Relaxed structures: Ti2Pt2GeSi

Films of Ti2Pt2GeSi with (11-20) faces were cut to different thicknesses. Each has the bulk's composition, and bare surfaces. Indices refer to the conventional cell of the ordered crystal (R3m). On the cubic axes of the simpler crystal in which Si and Ge aren't told apart, (11-20) is of the type {110}. The in-plane lattice was held at the bulk's, and all atoms relaxed.

The (11-20) surface of Ti2Pt2GeSi (R3m), 4.2 Å film, relaxed in PBEsol (VASP):
12
Lattice="7.2045 0 0 -2.3968 6.7866 0 0 0 15.0765" pbc="T T F"
Ge 1.25 1.607 6.376
Pt 1.257 4.219 6.504
Pt 5.985 0.858 6.642
Ti -1.133 3.382 6.575
Ti 1.165 6.785 6.617
Si 3.499 5.207 6.655
Si 4.698 1.814 8.421
Pt 4.787 4.251 8.435
Ti 2.363 3.392 8.459
Ti -2.332 6.775 8.502
Pt 2.456 0.825 8.573
Ge 0.052 5 8.701

The (11-20) surface of Ti2Pt2GeSi (R3m), 6.2 Å film, relaxed in PBEsol (VASP):
18
Lattice="7.2045 0 0 -2.3968 6.7866 0 0 0 17.1531" pbc="T T F"
Ge 1.223 1.668 6.381
Ti 3.562 0.035 6.477
Ti -1.146 3.353 6.519
Pt 1.227 4.246 6.595
Pt 5.973 0.859 6.661
Si 3.446 5.214 6.701
Pt 2.509 0.819 8.577
Si 4.805 1.696 8.577
Ti 2.45 3.327 8.577
Pt 4.822 4.176 8.577
Ge -0.004 5.076 8.577
Ti -2.292 6.752 8.577
Pt 5.973 0.859 10.493
Si 3.446 5.214 10.452
Ti -1.146 3.353 10.634
Pt 1.227 4.246 10.558
Ti 3.562 0.035 10.676
Ge 1.223 1.668 10.772

The (11-20) surface of Ti2Pt2GeSi (R3m), 8.3 Å film, relaxed in PBEsol (VASP):
24
Lattice="7.2045 0 0 -2.3968 6.7866 0 0 0 19.2296" pbc="T T F"
Ge 1.206 1.684 6.412
Ti 3.548 0.046 6.483
Ti -1.162 3.358 6.525
Pt 1.212 4.258 6.587
Pt 5.965 0.856 6.662
Si 3.437 5.217 6.709
Pt 2.487 0.833 8.579
Si 4.814 1.691 8.591
Ti 2.446 3.352 8.557
Pt 4.814 4.195 8.57
Ge 0.011 5.081 8.584
Ti -2.334 6.755 8.584
Ge 1.209 1.688 10.646
Ti -1.135 3.362 10.646
Si 3.616 5.084 10.638
Pt 6.013 0.802 10.659
Pt 1.289 4.226 10.65
Ti 1.247 6.745 10.673
Si 4.635 1.824 12.52
Pt 2.41 0.865 12.642
Pt 4.767 4.249 12.568
Ti 2.35 3.439 12.747
Ti -2.361 6.752 12.705
Ge 0.007 5.077 12.818
